Sr2NiCuP2 (P-6m2)

The starting structure is a calculated one from the Open Quantum Materials Database.

Structure relaxed by r2SCAN in our DFT code. Relaxed separately: the hybrid HSE06 (our DFT code).

Computing times, on virtual CPUs of a shared AMD EPYC server
Method | k-points | One run
r2SCAN (our DFT code) | 11×11×4 | 32 s on 1 CPU
r2SCAN+rVV10 (our DFT code) | 11×11×4 | 89 s on 1 CPU
HSE06 (our DFT code) | 9×9×3 | 47 s on 4 CPUs
HISS (our DFT code) | 9×9×3 | 47 s on 4 CPUs
PBEsol+DMFT (w2dynamics) | 12×12×4 | not given
One run is the wall time to compute the 6-atom cell from scratch, at fixed geometry with those k-points, plus any analysis of its bands, orbitals and charges, which differs between methods. DMFT's k-points and times are for primitive cells, which can have fewer atoms, and one run covers its bands and all the iterations of its loop.

The properties listed below are for a state with no moment on Ni. The formation energy's elemental references include orthorhombic P. The plasma energy is the unscreened one, from the bands' slopes on the Fermi surface, which was sampled on a fine grid of its own, and not on the k-mesh. It is not the plasmon's energy, which is shifted by transitions between bands. Among metals that have been measured, Drude fits to optical data mostly come within 10% of such values for simple and noble metals. They are up to about 40% lower for transition metals and their compounds, and lower still for strongly correlated ones. The mean over directions is a root mean square, and can be far from the value in any one direction: here the values in the basal plane and along c differ more than tenfold. In so anisotropic a metal, the value for the direction that conducts least is rough, and can be off twofold or more. The resistivity is only the part that phonons cause in a perfect, ordered crystal, by the Boltzmann equation with harmonic phonons and no thermal expansion. In tests, half of 74 compounds measured 1.1 to 2 times r2SCAN's value, or 1.2 to 2.1 times PBEsol's, in part from their defects. A quarter measured more, carbides often several times as much, and a few about a third less than was computed. The mean over directions is the inverse of the mean conductivity, and is near a polycrystal's value. HSE06 tends to make a metal's bands too wide and its moments too large, so a GGA is often nearer to measurement.

data_Sr2NiCuP2
_symmetry_space_group_name_H-M 'P-6m2'
_symmetry_Int_Tables_number 187
_cell_length_a 3.991
_cell_length_b 3.991
_cell_length_c 8.81
_cell_angle_alpha 90
_cell_angle_beta 90
_cell_angle_gamma 120
loop_
_atom_site_label
_atom_site_fract_x
_atom_site_fract_y
_atom_site_fract_z
P1 0.3333 0.6667 0.5
P2 0.6667 0.3333 0
Ni1 0.3333 0.6667 0
Cu1 0.6667 0.3333 0.5
Sr1 0 0 0.2467

Property | Method and value
Formation energy (eV/atom) | r2SCAN gives −0.955, HSE06 gives −0.904
Volume per atom (Å³) | r2SCAN gives 20.25, HSE06 gives 20.33
Resistivity from phonons at 300 K (mean over directions), in μΩ cm | r2SCAN gives 22.2
Drude plasma energy (mean over directions), in eV | r2SCAN gives 3.39

It has no band gap in r2SCAN. It has none in HSE06 or HISS either. GAM in the program VASP disagrees on the formation energy, giving −0.444 eV/atom. Dynamical mean-field theory (PBEsol+DMFT in w2dynamics; U = 8.5 eV and J = 0.93 eV on Ni d; a static U of 2 eV on P p) describes the paramagnet at 600 K. Such results depend on U and J, and some true Mott insulators stay metals. The paramagnet is a Fermi liquid. It has a mass enhancement of 1.4 and no large unscreened d moment.

At 0 K, r2SCAN finds no imaginary vibration in a supercell of 192 atoms.